Relaxed structures: NbOI3

In NbOI3, every Nb atom was replaced by Sb or Ta. Each began in the structure of NbOI3, and the atoms and the lattice relaxed within its symmetry.

NbOI3 (C2), relaxed in r2SCAN+D3(BJ) (VASP):
{"group": "C2", "cell": {"a": 14.668, "b": 3.936, "c": 12.653, "beta": 120.09}, "sites": [["I", "4c", 0.104, 0.0589, 0.9552], ["I", "4c", 0.1074, 0.0517, 0.3959], ["I", "4c", 0.1686, 0.5526, 0.71], ["Nb", "4c", 0.1236, 0.0031, 0.1962], ["O", "4c", 0.1176, 0.5453, 0.187]]}

NbOI3 (C2), relaxed in rev-vdW-DF2 (VASP):
{"group": "C2", "cell": {"a": 14.524, "b": 3.891, "c": 12.592, "beta": 119.79}, "sites": [["I", "4c", 0.1059, 0.0515, 0.9543], ["I", "4c", 0.1095, 0.0477, 0.4001], ["I", "4c", 0.1657, 0.5483, 0.7094], ["Nb", "4c", 0.1236, 0.0215, 0.1966], ["O", "4c", 0.1176, 0.5425, 0.1875]]}

SbOI3 (C2/m), relaxed in r2SCAN+D3(BJ) (VASP):
{"group": "C2/m", "cell": {"a": 14.517, "b": 3.924, "c": 12.606, "beta": 118.71}, "sites": [["I", "4i", 0.1031, 0.5, 0.4031], ["I", "4i", 0.1181, 0.5, 0.954], ["I", "4i", 0.1656, 0, 0.7014], ["O", "4i", 0.0986, 0, 0.1643], ["Sb", "4i", 0.1148, 0.5, 0.1887]]}

SbOI3 (C2/m), relaxed in rev-vdW-DF2 (VASP):
{"group": "C2/m", "cell": {"a": 14.215, "b": 3.928, "c": 12.894, "beta": 118.66}, "sites": [["I", "4i", 0.103, 0.5, 0.4055], ["I", "4i", 0.1271, 0.5, 0.9547], ["I", "4i", 0.1591, 0, 0.6959], ["O", "4i", 0.0908, 0, 0.1569], ["Sb", "4i", 0.1141, 0.5, 0.1924]]}

TaOI3 (C2/m), relaxed in r2SCAN+D3(BJ) (VASP):
{"group": "C2/m", "cell": {"a": 14.727, "b": 3.869, "c": 12.731, "beta": 120.02}, "sites": [["I", "4i", 0.1047, 0.5, 0.9554], ["I", "4i", 0.107, 0.5, 0.3931], ["I", "4i", 0.1702, 0, 0.709], ["O", "4i", 0.1153, 0, 0.1831], ["Ta", "4i", 0.1225, 0.5, 0.1942]]}

TaOI3 (C2/m), relaxed in rev-vdW-DF2 (VASP):
{"group": "C2/m", "cell": {"a": 14.575, "b": 3.884, "c": 12.629, "beta": 119.85}, "sites": [["I", "4i", 0.1061, 0.5, 0.9544], ["I", "4i", 0.1089, 0.5, 0.3975], ["I", "4i", 0.1668, 0, 0.7082], ["O", "4i", 0.1161, 0, 0.1844], ["Ta", "4i", 0.1231, 0.5, 0.195]]}
